Computed properties of MnFe3Co3Ni (P4mm)

MnFe3Co3Ni was modelled from MnFe3Pt3Ni (Pmm2; itself made from FePt by substitution) by replacing Pt by Co.

VASP relaxed the cell in PBEsol, with PBE PAW potentials (Mn_pv, Fe, Co, Ni), a 500 eV cutoff, Gaussian smearing of 0.1 eV. That geometry also served for r2SCAN (VASP).

Computing times, on virtual CPUs of a shared Intel Xeon server
Method | k-points | One run
PBEsol (VASP) | 14×11×4 | not given
r2SCAN (VASP) | 14×11×4 | not given
PBEsol+DMFT (w2dynamics) | 12×12×4 | 27 min on 16 CPUs
One run is the wall time to compute the 8-atom cell from scratch, at fixed geometry with those k-points, plus any analysis of its bands, orbitals and charges, which differs between methods. DMFT's k-points and times are for primitive cells, which can have fewer atoms, and one run covers its bands and all the iterations of its loop.

The cell's proportions changed by 37% as it relaxed. The formation energy's elemental references include antiferromagnetic fcc Mn. The density of states is a broadened average over interpolated bands, and can be 20% or more from the value at the Fermi level itself. The spins were started parallel, and another order may lie lower.

Tetragonal, P4mm (No. 99), with a = 2.819 Å, c = 11.211 Å
Mn 1a (0, 0, 0.7505)
Fe 1a (0, 0, 0.0015), 1a (0, 0, 0.4958), 1a (0, 0, 0.2499)
Ni 1b (1/2, 1/2, 0.6214)
Co 1b (1/2, 1/2, 0.8800), 1b (1/2, 1/2, 0.3741), 1b (1/2, 1/2, 0.1268)

Formation energy (eV/atom): PBEsol gives 0.008
Spin moment per atom (μB): PBEsol gives 2.17, r2SCAN gives 2.32
Volume per atom (Å³): PBEsol gives 11.13
Density of states at E_F (states/eV per atom): PBEsol gives 0.86, r2SCAN gives 0.50

It has no band gap in PBEsol, and the states at the Fermi level are mainly Fe d and Co d. The machine-learned potential SevenNet-0 has no result, as it relaxes the crystal to another structure. Dynamical mean-field theory (PBEsol+DMFT in w2dynamics; U = 7.3 eV and J = 0.88 eV on Co d; U = 6.6 eV and J = 0.82 eV on Fe d; U = 6 eV and J = 0.76 eV on Mn d; U = 8.5 eV and J = 0.93 eV on Ni d) describes the paramagnet at 600 K. Such results depend on U and J. The paramagnet is a bad metal, in which d electrons of Mn and Fe scatter too strongly to form quasiparticles, so it has no mass enhancement. It has unscreened d moments of up to 3.4 μB.